Relaxed structures: Ta2GaC

In Ta2GaC, one Ta atom in 16 was replaced by Al, Zn or Ir. All runs used one cell of 32 atoms, in which the atoms and the lattice relaxed.

Ta2GaC (P63/mmc), relaxed in PBEsol (VASP):
{"group": "P6_3/mmc", "cell": {"a": 3.096, "c": 13.498}, "sites": [["C", "2a", 0, 0, 0], ["Ga", "2c", "1/3", "2/3", 0.25], ["Ta", "4f", "1/3", "2/3", 0.5906]]}

Al substituting for Ta in Ta2GaC (P63/mmc), 1 in 16, relaxed in PBEsol (VASP):
{"group": "P3m1", "cell": {"a": 6.174, "c": 13.52}, "sites": [["Al", "1a", 0, 0, 0.5892], ["C", "1b", "1/3", "2/3", 0.5012], ["C", "1b", "1/3", "2/3", 0.9994], ["C", "3d", 0.3289, 0.1644, 0.5025], ["C", "3d", 0.3345, 0.1672, 0.9998], ["Ga", "1a", 0, 0, 0.2499], ["Ga", "1c", "2/3", "1/3", 0.7487], ["Ga", "3d", 0.0019, 0.5009, 0.25], ["Ga", "3d", 0.1636, 0.3271, 0.7496], ["Ta", "1a", 0, 0, 0.9097], ["Ta", "1c", "2/3", "1/3", 0.0912], ["Ta", "1c", "2/3", "1/3", 0.4076], ["Ta", "3d", 0.1663, 0.3326, 0.4104], ["Ta", "3d", 0.1667, 0.3334, 0.0904], ["Ta", "3d", 0.5002, 0.0004, 0.9087], ["Ta", "3d", 0.502, 0.0039, 0.5896]]}

Zn substituting for Ta in Ta2GaC (P63/mmc), 1 in 16, relaxed in PBEsol (VASP):
{"group": "P3m1", "cell": {"a": 6.178, "c": 13.544}, "sites": [["C", "1b", "1/3", "2/3", 0.5005], ["C", "1b", "1/3", "2/3", 0.9997], ["C", "3d", 0.3323, 0.1661, 0.501], ["C", "3d", 0.3346, 0.1673, 0.9999], ["Ga", "1a", 0, 0, 0.2496], ["Ga", "1c", "2/3", "1/3", 0.7483], ["Ga", "3d", 0.0042, 0.5021, 0.2496], ["Ga", "3d", 0.1665, 0.333, 0.75], ["Ta", "1a", 0, 0, 0.9099], ["Ta", "1c", "2/3", "1/3", 0.0918], ["Ta", "1c", "2/3", "1/3", 0.4042], ["Ta", "3d", 0.1656, 0.3313, 0.4104], ["Ta", "3d", 0.1666, 0.3333, 0.0903], ["Ta", "3d", 0.5002, 0.0005, 0.9091], ["Ta", "3d", 0.5029, 0.0058, 0.5875], ["Zn", "1a", 0, 0, 0.6026]]}

Ir substituting for Ta in Ta2GaC (P63/mmc), 1 in 16, relaxed in PBEsol (VASP):
{"group": "P3m1", "cell": {"a": 6.208, "c": 13.352}, "sites": [["C", "1b", "1/3", "2/3", 0.5023], ["C", "1b", "1/3", "2/3", 0.9985], ["C", "3d", 0.337, 0.1685, 0.999], ["C", "3d", 0.3432, 0.1716, 0.5003], ["Ga", "1a", 0, 0, 0.2504], ["Ga", "1c", "2/3", "1/3", 0.7484], ["Ga", "3d", 0.0056, 0.5028, 0.2509], ["Ga", "3d", 0.1566, 0.3131, 0.7477], ["Ir", "1a", 0, 0, 0.5932], ["Ta", "1a", 0, 0, 0.9126], ["Ta", "1c", "2/3", "1/3", 0.0912], ["Ta", "1c", "2/3", "1/3", 0.4064], ["Ta", "3d", 0.0001, 0.5, 0.906], ["Ta", "3d", 0.0016, 0.5008, 0.5923], ["Ta", "3d", 0.1661, 0.3321, 0.4127], ["Ta", "3d", 0.1671, 0.3342, 0.0899]]}
